Magnetic moments of Na2CdVF7 (Imma)

The starting structure is that of Na2ZnAlF7 (Imma), with Al replaced by V, and Zn replaced by Cd.

VASP relaxed the atoms and the lattice in PBE+U, with PBE PAW potentials (F, Na_pv, V_pv, Cd), a 520 eV cutoff, Gaussian smearing of 0.05 eV, U = 3.25 eV on V d and 4×4×4 k-points along the computed cell's own vectors. r2SCAN was run once at that geometry, with no U, from the same starting spins. The spins are collinear and spin–orbit coupling is left out, so no moment has an orbital part. An atom's moment is the part within a sphere round it, so the atoms' moments needn't add up to the cell's. In a test, such moments on V to Ni lay typically 0.2 to 0.4 μB from measured ordered moments. In a test, a search of spin orders like the one below ended with antiparallel spins for three in four known antiferromagnets, and with parallel ones for seven in eight ferromagnets.

Computing times, on virtual CPUs of a shared Intel Xeon server
Method | k-points | Work | Runs | Total CPU time
PBE+U (VASP) | 4×4×4 | 1 cell of 22 atoms, relaxed | 3 | 4.2 h
r2SCAN (VASP) | 4×4×4 | 1 cell of 22 atoms, fixed geometry | 1 | 2.8 h
A total includes any relaxation, mostly from another method's geometry, and further runs for band edges, spin states, other properties or references, whose cells and meshes can differ.

A machine-learned potential finds that the relaxed structure, once disturbed, distorts and gains about 8 meV per atom or more. The PBE+U formation energy is against the pure elements, each relaxed by the same method but with no U on V. It includes the fitted corrections of Wang et al. (2021) that the Materials Project uses: −0.462 eV for each F and −1.700 eV for each V. In a test on known compounds, such values lay typically 0.05 eV per atom from measured enthalpies, and over 0.18 in one case of ten. It doesn't show whether the crystal is stable against other compounds.

Net spin moment of the 22-atom cell: PBE+U gives 4.00 μB, r2SCAN gives 4.00 μB
Formation energy: PBE+U gives −2.936 eV/atom
Volume: PBE+U gives 14.98 Å³ per atom

In PBE+U the state given has parallel spins, and a gap at the computed k-points. Its spins started with sizes of 3 μB on V. The crystal was first relaxed from a start with parallel spins, and one other pattern of signs was then tried at that geometry. The first state is the one given. The other had antiparallel spins that cancel, and lay within 1 meV per atom of V of it, above or below. So small a difference leaves the true order open. The relaxation kept the symmetry of the atoms and their starting spins. Any distortions of under 0.02 Å were then averaged out.

The crystal is orthorhombic, Imma (No. 74), with a = 7.704 Å, b = 10.926 Å, c = 7.828 Å. These and the sites are of the conventional cell, and the computed one has 22 atoms.

Element | Site | Position | Spin moment in PBE+U (μB) | Spin moment in r2SCAN (μB)
F | 16j | 0.1917, 0.1164, 0.5407 | 0.00 | 0.01
F | 8h | 0, 0.0726, 0.2663 | 0.00 | 0.00
F | 4e | 0, 3/4, 0.1119 | 0.00 | 0.00
Na | 4a | 0, 0, 0 | 0.00 | 0.00
Na | 4c | 1/4, 1/4, 1/4 | 0.00 | 0.00
V | 4b | 0, 0, 1/2 | 1.89 | 1.85
Cd | 4d | 1/4, 1/4, 3/4 | 0.00 | 0.00